Relaxed structures: SnSi2As4

In SnSi2As4, one Sn atom in 4 was replaced by Al, In or Bi. All runs used one cell of 28 atoms, in which the atoms and the lattice relaxed.

Al substituting for Sn in SnSi2As4 (P-42m), 1 in 4, relaxed in r2SCAN:
{"group": "I-42m", "cell": {"a": 10.677, "c": 11.505}, "sites": [["Al", "2a", 0, 0, 0], ["As", "8i", 0.1348, 0.1348, 0.8768], ["As", "8i", 0.1476, 0.1476, 0.3784], ["As", "16j", 0.1449, 0.3538, 0.6249], ["Si", "16j", 0.0012, 0.2481, 0.2498], ["Sn", "2b", 0, 0, 0.5], ["Sn", "4c", 0, 0.5, 0]]}

Al substituting for Sn in SnSi2As4 (P-42m), 1 in 4, relaxed in PBEsol:
{"group": "I-42m", "cell": {"a": 10.579, "c": 11.413}, "sites": [["Al", "2a", 0, 0, 0], ["As", "8i", 0.1371, 0.1371, 0.8779], ["As", "8i", 0.1514, 0.1514, 0.3822], ["As", "16j", 0.1478, 0.3511, 0.6227], ["Si", "16j", 0.0021, 0.2479, 0.2508], ["Sn", "2b", 0, 0, 0.5], ["Sn", "4c", 0, 0.5, 0]]}

In substituting for Sn in SnSi2As4 (P-42m), 1 in 4, relaxed in r2SCAN:
{"group": "I-42m", "cell": {"a": 10.696, "c": 11.675}, "sites": [["As", "8i", 0.1419, 0.1419, 0.8687], ["As", "8i", 0.1476, 0.1476, 0.3782], ["As", "16j", 0.1433, 0.3546, 0.1248], ["In", "2a", 0, 0, 0], ["Si", "16j", 0.0004, 0.2506, 0.2527], ["Sn", "2b", 0, 0, 0.5], ["Sn", "4c", 0, 0.5, 0]]}

In substituting for Sn in SnSi2As4 (P-42m), 1 in 4, relaxed in PBEsol:
{"group": "I-42m", "cell": {"a": 10.599, "c": 11.575}, "sites": [["As", "8i", 0.144, 0.144, 0.8702], ["As", "8i", 0.1512, 0.1512, 0.3816], ["As", "16j", 0.1463, 0.3518, 0.1228], ["In", "2a", 0, 0, 0], ["Si", "16j", 0.0013, 0.2504, 0.2535], ["Sn", "2b", 0, 0, 0.5], ["Sn", "4c", 0, 0.5, 0]]}

Bi substituting for Sn in SnSi2As4 (P-42m), 1 in 4, relaxed in r2SCAN:
{"group": "I-42m", "cell": {"a": 10.807, "c": 11.587}, "sites": [["As", "8i", 0.1444, 0.1444, 0.3729], ["As", "8i", 0.153, 0.153, 0.8707], ["As", "16j", 0.1429, 0.3551, 0.1242], ["Bi", "2a", 0, 0, 0], ["Si", "16j", 0.0017, 0.2523, 0.7492], ["Sn", "2b", 0, 0, 0.5], ["Sn", "4c", 0, 0.5, 0]]}

Bi substituting for Sn in SnSi2As4 (P-42m), 1 in 4, relaxed in PBEsol:
{"group": "I-42m", "cell": {"a": 10.722, "c": 11.424}, "sites": [["As", "8i", 0.1464, 0.1464, 0.3738], ["As", "8i", 0.1563, 0.1563, 0.8755], ["As", "16j", 0.1464, 0.3525, 0.1218], ["Bi", "2a", 0, 0, 0], ["Si", "16j", 0.0019, 0.2524, 0.7506], ["Sn", "2b", 0, 0, 0.5], ["Sn", "4c", 0, 0.5, 0]]}
